Relaxed structures: HfZrTiN3

One point defect at a time was put into HfZrTiN3: N vacancy (next to 3 Ti and 3 Zr); Zr-on-Ti antisite; Hf-on-Ti antisite. The perfect cell has 24 atoms. Its lattice was held, and the atoms relaxed.

A neutral Hf-on-Ti antisite in HfZrTiN3 (P3m1), 24-atom cell, relaxed in PBEsol (VASP):
{"group": "P3m1", "cell": {"a": 6.272, "c": 7.64}, "sites": [["Hf", "1a", 0, 0, 0.8333], ["Hf", "1b", "1/3", "2/3", 0.1588], ["Hf", "3d", 0.3357, 0.1679, 0.1616], ["N", "1a", 0, 0, 0.3266], ["N", "1b", "1/3", "2/3", 0.6825], ["N", "1c", "2/3", "1/3", 0.9925], ["N", "3d", 0.1682, 0.3364, 0.9947], ["N", "3d", 0.3374, 0.1687, 0.6793], ["N", "3d", 0.5, 0.0001, 0.3265], ["Ti", "3d", 0.0001, 0.5, 0.8319], ["Zr", "1c", "2/3", "1/3", 0.5077], ["Zr", "3d", 0.168, 0.336, 0.5055]]}
